Relaxed structures: GaCl2I

Hydrostatic pressure was applied to GaCl2I. The atoms and the lattice relaxed at each pressure.

GaCl2I (P-1), relaxed in HSE06+D3 (VASP):
{"group": "P-1", "cell": {"a": 6.783, "b": 7.014, "c": 7.528, "alpha": 66.28, "beta": 63.47, "gamma": 63.17}, "sites": [["Cl", "2i", 0.277, 0.0873, 0.2533], ["Cl", "2i", 0.4145, 0.6051, 0.7453], ["Ga", "2i", 0.2622, 0.345, 0.3451], ["I", "2i", 0.0637, 0.2823, 0.749]]}

GaCl2I (P-1), relaxed in rVV10 (our DFT code):
{"group": "P-1", "cell": {"a": 6.642, "b": 6.653, "c": 7.25, "alpha": 66.45, "beta": 64.9, "gamma": 63.48}, "sites": [["Cl", "2i", 0.2846, 0.0534, 0.2518], ["Cl", "2i", 0.3995, 0.6073, 0.755], ["Ga", "2i", 0.2664, 0.3379, 0.3405], ["I", "2i", 0.0746, 0.2705, 0.7629]]}

GaCl2I (P-1), relaxed in r2SCAN+D3(BJ) (our DFT code):
{"group": "P-1", "cell": {"a": 6.714, "b": 6.766, "c": 7.349, "alpha": 65.82, "beta": 63.86, "gamma": 62.94}, "sites": [["Cl", "2i", 0.2821, 0.0711, 0.2523], ["Cl", "2i", 0.4114, 0.6009, 0.7535], ["Ga", "2i", 0.2633, 0.3438, 0.3413], ["I", "2i", 0.0725, 0.274, 0.7551]]}

GaCl2I (P-1), relaxed in LDA (CP2K):
{"group": "P-1", "cell": {"a": 6.489, "b": 6.636, "c": 7.023, "alpha": 64.32, "beta": 65.93, "gamma": 62.95}, "sites": [["Cl", "2i", 0.0439, 0.3044, 0.2556], ["Cl", "2i", 0.4133, 0.5914, 0.241], ["Ga", "2i", 0.3428, 0.2705, 0.3382], ["I", "2i", 0.2751, 0.0763, 0.7672]]}

GaCl2I (P-1), at 0.5 GPa, relaxed in HSE06+D3 (VASP):
{"group": "P-1", "cell": {"a": 6.667, "b": 6.762, "c": 7.338, "alpha": 66.39, "beta": 64.1, "gamma": 63.5}, "sites": [["Cl", "2i", 0.2781, 0.0715, 0.2529], ["Cl", "2i", 0.4098, 0.6057, 0.7485], ["Ga", "2i", 0.2629, 0.3412, 0.3437], ["I", "2i", 0.0673, 0.2771, 0.7549]]}

GaCl2I (P-1), at 0.5 GPa, relaxed in rVV10 (our DFT code):
{"group": "P-1", "cell": {"a": 6.467, "b": 6.65, "c": 7.117, "alpha": 65.31, "beta": 67.08, "gamma": 63.62}, "sites": [["Cl", "2i", 0.0355, 0.2854, 0.2557], ["Cl", "2i", 0.3922, 0.5968, 0.2437], ["Ga", "2i", 0.3337, 0.2652, 0.3405], ["I", "2i", 0.2726, 0.0772, 0.7673]]}

GaCl2I (P-1), at 0.5 GPa, relaxed in r2SCAN+D3(BJ) (our DFT code):
{"group": "P-1", "cell": {"a": 6.584, "b": 6.648, "c": 7.213, "alpha": 64.35, "beta": 66.1, "gamma": 63.14}, "sites": [["Cl", "2i", 0.0573, 0.2822, 0.254], ["Cl", "2i", 0.3982, 0.5905, 0.2448], ["Ga", "2i", 0.3403, 0.2634, 0.3409], ["I", "2i", 0.2722, 0.0752, 0.7593]]}

GaCl2I (P-1), at 1 GPa, relaxed in HSE06+D3 (VASP):
{"group": "P-1", "cell": {"a": 6.607, "b": 6.611, "c": 7.206, "alpha": 64.48, "beta": 66.51, "gamma": 63.6}, "sites": [["Cl", "2i", 0.0597, 0.2788, 0.2538], ["Cl", "2i", 0.3938, 0.5919, 0.2491], ["Ga", "2i", 0.3385, 0.263, 0.3427], ["I", "2i", 0.2752, 0.0704, 0.759]]}

GaCl2I (P-1), at 1 GPa, relaxed in rVV10 (our DFT code):
{"group": "P-1", "cell": {"a": 6.367, "b": 6.621, "c": 7.023, "alpha": 65.62, "beta": 67.46, "gamma": 63.66}, "sites": [["Cl", "2i", 0.0263, 0.285, 0.2569], ["Cl", "2i", 0.39, 0.5974, 0.243], ["Ga", "2i", 0.3313, 0.2649, 0.3403], ["I", "2i", 0.2729, 0.0791, 0.77]]}

GaCl2I (P-1), at 1 GPa, relaxed in r2SCAN+D3(BJ) (our DFT code):
{"group": "P-1", "cell": {"a": 6.464, "b": 6.601, "c": 7.113, "alpha": 64.66, "beta": 66.3, "gamma": 63.22}, "sites": [["Cl", "2i", 0.0476, 0.2823, 0.2553], ["Cl", "2i", 0.3973, 0.5921, 0.2434], ["Ga", "2i", 0.3381, 0.2635, 0.3403], ["I", "2i", 0.2712, 0.0776, 0.7623]]}

GaCl2I (P-1), at 2 GPa, relaxed in HSE06+D3 (VASP):
{"group": "P-1", "cell": {"a": 6.387, "b": 6.533, "c": 7.031, "alpha": 64.92, "beta": 66.73, "gamma": 63.65}, "sites": [["Cl", "2i", 0.0424, 0.28, 0.2555], ["Cl", "2i", 0.3932, 0.5947, 0.2451], ["Ga", "2i", 0.3351, 0.2633, 0.3409], ["I", "2i", 0.2725, 0.0757, 0.7642]]}

GaCl2I (P-1), at 2 GPa, relaxed in rVV10 (our DFT code):
{"group": "P-1", "cell": {"a": 6.18, "b": 6.61, "c": 6.814, "alpha": 66.36, "beta": 68.98, "gamma": 63.83}, "sites": [["Cl", "2i", 0.0033, 0.2837, 0.2594], ["Cl", "2i", 0.378, 0.5956, 0.2436], ["Ga", "2i", 0.3222, 0.2627, 0.3412], ["I", "2i", 0.2805, 0.0802, 0.7764]]}

GaCl2I (P-1), at 2 GPa, relaxed in r2SCAN+D3(BJ) (our DFT code):
{"group": "P-1", "cell": {"a": 6.267, "b": 6.561, "c": 6.934, "alpha": 65.17, "beta": 66.99, "gamma": 63.38}, "sites": [["Cl", "2i", 0.0281, 0.2824, 0.2586], ["Cl", "2i", 0.3926, 0.5923, 0.2422], ["Ga", "2i", 0.3324, 0.2629, 0.3402], ["I", "2i", 0.2736, 0.0803, 0.768]]}

GaCl2I (P-1), at 2 GPa, relaxed in LDA (CP2K):
{"group": "P-1", "cell": {"a": 6.101, "b": 6.447, "c": 6.738, "alpha": 65.59, "beta": 67.3, "gamma": 63.46}, "sites": [["Cl", "2i", 0.0118, 0.289, 0.2592], ["Cl", "2i", 0.3936, 0.5995, 0.2393], ["Ga", "2i", 0.3302, 0.2661, 0.3369], ["I", "2i", 0.2714, 0.084, 0.774]]}
